Relaxed structures: Ga3PAsSb

One point defect at a time was put into Ga3PAsSb: As-on-P antisite; Sb-on-As antisite. The perfect cell has 24 atoms. Its lattice was held, and the atoms relaxed.

A neutral As-on-P antisite in Ga3PAsSb (P3m1), 24-atom cell, relaxed in LDA (VASP):
{"group": "P3m1", "cell": {"a": 8.044, "c": 9.886}, "sites": [["As", "1a", 0, 0, 0.9109], ["As", "1c", "2/3", "1/3", 0.5957], ["As", "3d", 0.1673, 0.3346, 0.591], ["Ga", "1a", 0, 0, 0.6665], ["Ga", "1b", "1/3", "2/3", 0.9809], ["Ga", "1c", "2/3", "1/3", 0.3526], ["Ga", "3d", 0.0005, 0.5002, 0.6728], ["Ga", "3d", 0.1669, 0.3339, 0.3468], ["Ga", "3d", 0.3409, 0.1705, 0.9825], ["P", "3d", 0.0003, 0.5001, 0.9098], ["Sb", "1b", "1/3", "2/3", 0.2443], ["Sb", "3d", 0.3357, 0.1678, 0.2468]]}

A neutral Sb-on-As antisite in Ga3PAsSb (P3m1), 24-atom cell, relaxed in LDA (VASP):
{"group": "P3m1", "cell": {"a": 8.044, "c": 9.886}, "sites": [["As", "3d", 0.333, 0.1665, 0.5942], ["Ga", "1a", 0, 0, 0.9855], ["Ga", "1b", "1/3", "2/3", 0.3292], ["Ga", "1c", "2/3", "1/3", 0.6718], ["Ga", "3d", 0.1609, 0.3219, 0.6774], ["Ga", "3d", 0.3325, 0.1662, 0.3504], ["Ga", "3d", 0.5013, 0.0026, 0.9789], ["P", "1c", "2/3", "1/3", 0.9068], ["P", "3d", 0.1655, 0.331, 0.9133], ["Sb", "1a", 0, 0, 0.2486], ["Sb", "1b", "1/3", "2/3", 0.5878], ["Sb", "3d", 0.5031, 0.0062, 0.2425]]}
